Trigonal RbIrSe2 from first principles

RbIrSe2 was built from KIrSe2 (R3m) by replacing K by Rb.

How was it computed?
We optimised the atoms and lattice with plane-wave r2SCAN in VASP, keeping the symmetry. We then ran the hybrid HSE06 (VASP) on the result.

Computing times, on virtual CPUs of a shared AMD EPYC server
Method | k-points | One run
r2SCAN (VASP) | 8×8×8 | 2.1 min on 1 CPU
MGGAC (VASP) | 8×8×8 | 2 min on 1 CPU
M11 (VASP) | 5×5×5 | 14 min on 8 CPUs
HSE06 (VASP) | 5×5×5 | 6.4 min on 8 CPUs
One run is the wall time to compute the 4-atom cell from scratch, at fixed geometry with those k-points, plus any analysis of its bands, orbitals and charges, which differs between methods.

Spin-orbit coupling is left out of the properties listed below, though the crystal holds Ir. For the thermal conductivity, force constants were fitted to randomly displaced supercells, with k-meshes of their own, for the phonons' Boltzmann equation with three-phonon, four-phonon and isotope scattering. The crystal is perfect, ordered and at its 0 K volume, and conduction and scattering by electrons are left out. With r2SCAN or PBEsol, half of about 90 measured crystals came within a fifth and nine in ten within a factor of 2, not counting the softest and most anharmonic, for which no value is given. Where no program gave Born charges under r2SCAN, PBEsol's were used, which in eleven tests changed a value by up to 4%. A learned potential lacks long-range dipole forces, and is typically 10 to 25% from DFT.

What does the calculation predict?
Band gap (eV): r2SCAN gives 1.24, HSE06 gives 1.96
Formation energy (eV/atom): r2SCAN gives −0.745
Volume per atom (Å³): r2SCAN gives 24.29
Mean lattice thermal conductivity at 300 K (W/(m K)): r2SCAN gives 7.82

In r2SCAN the gap is indirect; the valence edge is mainly Ir d and Se p; the conduction edge is mainly Ir d. M11 typically makes a semiconductor's gap 4.2 eV too wide. The hybrid M11 in the program VASP disagrees on the band gap, giving 6.29 eV.

What is known of its stability?
At 0 K, r2SCAN finds no imaginary vibration at the zone centre.

Where are the atoms?
The crystal is trigonal (R3m). Its primitive cell in JSON:
{"lattice_angstrom": [[3.8884, 0.0, 0.0], [-1.9442, -3.3675, 0.0], [0.0, 2.245, -7.4208]], "species": ["Rb", "Se", "Se", "Ir"], "fractional": [[0.0, 0.0, 0.0], [0.5555, 0.1109, 0.6664], [0.7819, 0.5639, 0.3458], [0.1691, 0.3382, 0.5073]]}